Hf3Nb4N7 (C2/m)

The starting structure is that of NbN (Fm-3m), with 3/7 of the Nb replaced by Hf in one ordered arrangement.

We optimised the atoms and lattice with plane-wave r2SCAN, keeping the symmetry. For comparison we relaxed it with the hybrid HSE06, PBEsol and the machine-learned potential MACE-MPA-0.

Computing times, on virtual CPUs of a shared AMD EPYC server
Method | k-points | One run
r2SCAN | 11×11×4 | 1.9 min on 2 CPUs
PBEsol | 11×11×4 | 94 s on 1 CPU
r2SCAN+SOC | 11×11×4 | 92 s on 6 CPUs
HSE06 | 10×10×4 | 66 s on 12 CPUs
HISS | 10×10×4 | 58 s on 12 CPUs
MACE-MPA-0 | n/a | under 1 s on 1 CPU
PBEsol+DMFT (w2dynamics) | 12×12×4 | not given
One run is the wall time to compute the 14-atom cell from scratch, at fixed geometry with those k-points, plus any analysis of its bands, orbitals and charges, which differs between methods. DMFT's k-points and times are for primitive cells, which can have fewer atoms, and one run covers its bands and all the iterations of its loop.

HSE06 tends to make a metal's bands too wide and its moments too large, so a GGA is often nearer to measurement. The density of states is a broadened average over interpolated bands, and can be 20% or more from the value at the Fermi level itself.

The crystal is monoclinic, C2/m (No. 12), with a = 10.362 Å, b = 3.140 Å, c = 9.697 Å, β = 93.6°. Its sites are N 4i (0.2188, 0, 0.370), 2d (0, 1/2, 1/2), 4i (0.0711, 0, 0.787), 4i (0.6406, 0, 0.057); Nb 4i (0.5898, 0, 0.279), 4i (0.2663, 0, 0.152); Hf 4i (0.1378, 0, 0.578), 2a (0, 0, 0).

Property | r2SCAN | HSE06 | PBEsol | MACE-MPA-0
Formation energy (eV/atom) | −1.522 | −1.434 | −1.510 | −1.356
Volume per atom (Å³) | 11.24 | 11.12 | 10.97 | 11.42
Bulk modulus (GPa) | 279 | n/a | 291 | 297
Density of states within 0.4 eV of E_F (states/eV per atom) | 0.21 | 0.15 | 0.29 | n/a
Shear modulus (GPa) | 153 | n/a | 149 | 101
Debye temperature from elasticity (K) | 562 | n/a | 553 | 463
Highest phonon at Γ (cm⁻¹) | n/a | n/a | 648 | 588

It has no band gap in r2SCAN, and the states at the Fermi level are mainly Nb d. It has none in HSE06 or HISS either. Dynamical mean-field theory (PBEsol+DMFT in w2dynamics; U = 3.1 eV and J = 0.48 eV on Nb d; a static U of 6 eV on N p) describes the paramagnet at 600 K. Such results depend on U and J, and some true Mott insulators stay metals. The paramagnet is a Fermi liquid. It has a mass enhancement of 1.1 and no large unscreened d moment.

At 0 K, PBEsol finds no imaginary vibration at the zone centre.